Computed properties of Ti5Mo3 (Cmmm)

This crystal was built from V5Mo3 (Cmmm) by replacing V by Ti.

How was it computed?
Structure relaxed by r2SCAN in a DFT program. Relaxed separately: the hybrid HSE06.

Computing times, on virtual CPUs of a shared AMD EPYC server
Method | k-points | One run
r2SCAN | 7×7×13 | 82 s on 1 CPU
r2SCAN+SOC | 7×7×13 | 2.4 min on 2 CPUs
HSE06 | 6×6×11 | 56 s on 8 CPUs
One run is the wall time to compute the 8-atom cell from scratch, at fixed geometry with those k-points, plus any analysis of its bands, orbitals and charges, which differs between methods.

The resistivity is only the part that phonons cause in a perfect, ordered crystal, by the Boltzmann equation with harmonic phonons and no thermal expansion. In tests, half of 74 compounds measured 1.1 to 2 times r2SCAN's value, or 1.2 to 2.1 times PBEsol's, in part from their defects. A quarter measured more, carbides often several times as much, and a few about a third less than was computed. With a mean free path under about 3 nm a real metal's resistivity begins to saturate. That is left out, and may be why PBEsol puts titanium's and vanadium's about 25% high. Vanadium's is 60% high in r2SCAN, which makes its coupling too strong. The mean over directions is the inverse of the mean conductivity, and is near a polycrystal's value. HSE06 tends to make a metal's bands too wide and its moments too large, so a GGA is often nearer to measurement.

Where are the atoms?
data_Ti5Mo3
_symmetry_space_group_name_H-M 'Cmmm'
_symmetry_Int_Tables_number 65
_cell_length_a 8.725
_cell_length_b 9.346
_cell_length_c 3.169
_cell_angle_alpha 90
_cell_angle_beta 90
_cell_angle_gamma 90
loop_
_atom_site_label
_atom_site_fract_x
_atom_site_fract_y
_atom_site_fract_z
Ti1 0 0 0
Ti2 0.25 0.25 0
Ti3 0.2691 0 0.5
Mo1 0 0.5 0
Mo2 0 0.2507 0.5

What is known of its stability?
At 0 K, r2SCAN finds no imaginary vibration in a supercell of 128 atoms.

What does the calculation predict?
Formation energy (eV/atom): r2SCAN gives −0.046, HSE06 gives −0.004
Volume per atom (Å³): r2SCAN gives 16.15, HSE06 gives 16.07
Resistivity from phonons at 300 K (mean over directions), in μΩ cm: r2SCAN gives 43.5

It has no band gap in r2SCAN, and the states at the Fermi level are mainly Ti d and Mo d. It has none in HSE06 either. The machine-learned potential SevenNet-0 disagrees on the formation energy, giving −0.240 eV/atom.